Relaxed structures: WB

In WB, one W atom in 14 was replaced by Ti, V or Mo. All runs used one cell of 28 atoms, in which the atoms and the lattice relaxed.

Ti substituting for W in WB (Cmcm), 1 in 14, relaxed in r2SCAN:
28
Lattice="6.3361 0 3.0891 4.7512 -4.22 -3.0873 4.7512 4.22 -3.0873" pbc="T T T"
W 9.51 -1.228 -3.865
B 11.084 0.516 -3.86
W 6.338 -1.211 -3.844
B 7.912 0.529 -3.85
W 4.746 -2.997 -2.322
W 7.925 -2.997 -2.308
B 4.752 -0.496 -2.312
B 7.918 -0.496 -2.318
B 11.094 -0.526 -2.314
B 14.251 -0.527 -2.31
Ti 6.335 1.243 -2.315
W 9.509 1.212 -2.308
W 12.672 1.216 -2.332
B 6.335 3.697 -2.315
B 9.503 -3.713 -0.771
W 3.161 -1.228 -0.765
W 6.332 -1.211 -0.786
W 9.503 -1.228 -0.771
B 1.587 0.516 -0.77
B 4.758 0.529 -0.781
B 7.91 0.525 -0.783
B 11.097 0.525 -0.758
W 7.913 2.987 -0.784
W 11.093 2.987 -0.757
B 4.756 -0.527 0.769
B 7.913 -0.526 0.773
W 6.335 1.216 0.791
W 9.497 1.212 0.767

Ti substituting for W in WB (Cmcm), 1 in 14, relaxed in PBEsol:
28
Lattice="6.3176 0 3.0779 4.7373 -4.2113 -3.0761 4.7373 4.2113 -3.0761" pbc="T T T"
W 9.482 -1.227 -3.851
W 6.319 -1.209 -3.829
B 7.888 0.529 -3.835
B 11.051 0.515 -3.846
W 4.732 -2.99 -2.313
W 7.901 -2.99 -2.3
B 4.739 -0.494 -2.303
B 7.894 -0.494 -2.31
B 11.06 -0.526 -2.304
B 14.208 -0.527 -2.302
Ti 6.317 1.239 -2.307
W 9.48 1.212 -2.3
W 12.634 1.215 -2.321
B 6.317 3.69 -2.307
B 9.475 -3.705 -0.768
W 3.152 -1.227 -0.762
W 6.314 -1.209 -0.784
W 9.475 -1.226 -0.768
B 1.582 0.515 -0.767
B 4.745 0.529 -0.778
B 7.885 0.525 -0.78
B 11.065 0.525 -0.755
W 7.89 2.979 -0.782
W 11.061 2.979 -0.754
B 4.742 -0.527 0.767
B 7.89 -0.526 0.769
W 6.317 1.215 0.786
W 9.47 1.212 0.765

Ti substituting for W in WB (Cmcm), 1 in 14, relaxed in HSE06:
28
Lattice="6.3221 0 3.0865 4.7407 -4.2018 -3.0847 4.7407 4.2018 -3.0847" pbc="T T T"
W 9.491 -1.223 -3.863
B 11.058 0.516 -3.857
W 6.325 -1.205 -3.838
B 7.894 0.53 -3.845
W 4.733 -2.982 -2.322
W 7.909 -2.982 -2.304
B 4.742 -0.494 -2.309
B 7.901 -0.494 -2.317
B 11.071 -0.525 -2.313
B 14.219 -0.528 -2.308
Ti 6.321 1.238 -2.313
W 9.489 1.206 -2.305
W 12.645 1.211 -2.335
B 6.321 3.68 -2.313
B 9.482 -3.7 -0.77
W 3.152 -1.223 -0.763
W 6.318 -1.205 -0.788
W 9.482 -1.224 -0.77
B 1.584 0.516 -0.769
B 4.748 0.53 -0.782
B 7.889 0.526 -0.784
B 11.075 0.526 -0.756
W 7.893 2.971 -0.787
W 11.072 2.971 -0.753
B 4.746 -0.528 0.768
B 7.893 -0.525 0.773
W 6.32 1.211 0.796
W 9.475 1.206 0.766

V substituting for W in WB (Cmcm), 1 in 14, relaxed in r2SCAN:
28
Lattice="6.3159 0 3.0869 4.7364 -4.209 -3.0859 4.7364 4.209 -3.0859" pbc="T T T"
W 9.48 -1.229 -3.866
B 11.049 0.513 -3.861
W 6.315 -1.208 -3.841
B 7.874 0.534 -3.839
W 4.731 -2.991 -2.318
W 7.899 -2.991 -2.311
B 4.749 -0.485 -2.31
B 7.881 -0.485 -2.319
B 11.055 -0.524 -2.311
B 14.204 -0.527 -2.311
V 6.315 1.213 -2.314
W 9.477 1.214 -2.312
W 12.63 1.214 -2.322
B 6.315 3.669 -2.314
B 9.473 -3.707 -0.771
W 3.15 -1.229 -0.763
W 6.316 -1.208 -0.787
W 9.473 -1.216 -0.771
B 1.581 0.513 -0.767
B 4.757 0.534 -0.79
B 7.872 0.535 -0.793
W 7.882 2.973 -0.787
W 11.065 2.973 -0.755
B 11.075 0.535 -0.748
B 4.743 -0.527 0.77
B 7.892 -0.524 0.77
W 6.317 1.214 0.78
W 9.469 1.214 0.771

V substituting for W in WB (Cmcm), 1 in 14, relaxed in PBEsol:
28
Lattice="6.2976 0 3.0747 4.7227 -4.2017 -3.0737 4.7227 4.2017 -3.0737" pbc="T T T"
W 9.453 -1.229 -3.85
W 6.296 -1.207 -3.826
B 7.85 0.533 -3.823
B 11.018 0.512 -3.845
W 4.718 -2.985 -2.307
W 7.877 -2.985 -2.303
B 4.736 -0.484 -2.301
B 7.859 -0.484 -2.309
B 11.023 -0.522 -2.301
B 14.162 -0.526 -2.302
V 6.297 1.209 -2.305
W 9.449 1.214 -2.303
W 12.593 1.214 -2.311
B 6.297 3.663 -2.305
B 9.446 -3.7 -0.768
W 3.141 -1.229 -0.76
W 6.298 -1.207 -0.784
W 9.446 -1.215 -0.768
B 1.576 0.512 -0.764
B 4.744 0.533 -0.787
B 7.849 0.535 -0.79
W 7.858 2.966 -0.784
W 11.034 2.966 -0.752
B 11.043 0.535 -0.745
B 4.73 -0.526 0.767
B 7.869 -0.522 0.766
W 6.299 1.214 0.775
W 9.443 1.214 0.768

V substituting for W in WB (Cmcm), 1 in 14, relaxed in HSE06:
28
Lattice="6.2989 0 3.0859 4.7236 -4.1894 -3.0848 4.7236 4.1894 -3.0848" pbc="T T T"
W 9.458 -1.224 -3.867
B 11.018 0.513 -3.861
W 6.301 -1.2 -3.837
B 7.85 0.538 -3.835
W 4.717 -2.976 -2.321
W 7.88 -2.976 -2.306
B 4.737 -0.481 -2.308
B 7.86 -0.481 -2.318
B 11.026 -0.526 -2.311
B 14.165 -0.529 -2.311
V 6.298 1.21 -2.313
W 9.453 1.206 -2.311
W 12.596 1.206 -2.328
B 6.298 3.651 -2.313
B 9.448 -3.691 -0.77
W 3.139 -1.224 -0.76
W 6.296 -1.2 -0.79
W 9.448 -1.21 -0.77
B 1.579 0.513 -0.766
B 4.746 0.538 -0.791
B 7.847 0.537 -0.795
W 7.858 2.956 -0.792
B 11.048 0.537 -0.746
W 11.038 2.956 -0.749
B 4.731 -0.529 0.771
B 7.869 -0.526 0.77
W 6.3 1.206 0.787
W 9.442 1.206 0.77

Mo substituting for W in WB (Cmcm), 1 in 14, relaxed in r2SCAN:
28
Lattice="6.3199 0 3.0956 4.7399 -4.2281 -3.0956 4.7399 4.2281 -3.0956" pbc="T T T"
W 6.319 -1.225 -3.874
W 9.479 -1.223 -3.868
B 7.9 0.515 -3.87
B 11.061 0.52 -3.87
W 4.74 -3.004 -2.319
W 7.9 -3.004 -2.325
B 4.741 -0.522 -2.321
B 7.898 -0.522 -2.323
B 11.057 -0.518 -2.321
B 14.221 -0.52 -2.322
Mo 6.32 1.215 -2.322
W 9.476 1.225 -2.325
W 12.64 1.226 -2.314
B 6.32 3.709 -2.322
B 9.48 -3.705 -0.774
W 3.161 -1.223 -0.776
W 6.321 -1.225 -0.77
W 9.48 -1.223 -0.774
B 1.579 0.52 -0.774
B 4.74 0.515 -0.773
B 7.901 0.519 -0.773
B 11.059 0.519 -0.775
W 7.901 3.008 -0.769
W 11.058 3.008 -0.779
B 4.739 -0.52 0.775
B 7.903 -0.518 0.773
W 6.32 1.226 0.766
W 9.484 1.225 0.777

Mo substituting for W in WB (Cmcm), 1 in 14, relaxed in PBEsol:
28
Lattice="6.3046 0 3.0821 4.7284 -4.2211 -3.082 4.7284 4.2211 -3.082" pbc="T T T"
W 6.303 -1.224 -3.856
W 9.456 -1.223 -3.852
B 7.88 0.515 -3.852
B 11.034 0.519 -3.853
W 4.728 -2.998 -2.309
W 7.881 -2.998 -2.314
B 4.73 -0.52 -2.31
B 7.879 -0.52 -2.313
B 11.031 -0.517 -2.311
B 14.186 -0.519 -2.312
Mo 6.305 1.214 -2.311
W 9.453 1.224 -2.314
W 12.609 1.225 -2.305
B 6.305 3.703 -2.311
B 9.457 -3.7 -0.77
W 3.153 -1.223 -0.771
W 6.306 -1.224 -0.767
W 9.457 -1.222 -0.77
B 1.576 0.519 -0.77
B 4.729 0.515 -0.771
B 7.881 0.518 -0.77
B 11.033 0.518 -0.771
W 7.881 3.001 -0.767
W 11.032 3.001 -0.774
B 4.728 -0.519 0.771
B 7.883 -0.517 0.77
W 6.305 1.225 0.764
W 9.461 1.224 0.773

Mo substituting for W in WB (Cmcm), 1 in 14, relaxed in HSE06:
28
Lattice="6.3023 0 3.0937 4.7266 -4.2115 -3.0934 4.7266 4.2115 -3.0934" pbc="T T T"
W 6.3 -1.22 -3.873
W 9.452 -1.22 -3.864
B 7.876 0.514 -3.866
B 11.03 0.519 -3.867
W 4.727 -2.994 -2.315
W 7.877 -2.994 -2.325
B 4.73 -0.521 -2.319
B 7.875 -0.521 -2.321
B 11.026 -0.516 -2.319
B 14.182 -0.519 -2.32
Mo 6.302 1.208 -2.32
W 9.448 1.22 -2.325
W 12.605 1.222 -2.31
B 6.302 3.691 -2.32
B 9.453 -3.689 -0.773
W 3.152 -1.22 -0.776
W 6.304 -1.22 -0.767
W 9.453 -1.216 -0.773
B 1.574 0.519 -0.773
B 4.729 0.514 -0.774
B 7.878 0.52 -0.773
B 11.029 0.52 -0.774
W 7.879 2.997 -0.766
W 11.028 2.997 -0.78
B 4.725 -0.519 0.774
B 7.881 -0.516 0.773
W 6.302 1.222 0.764
W 9.459 1.22 0.779
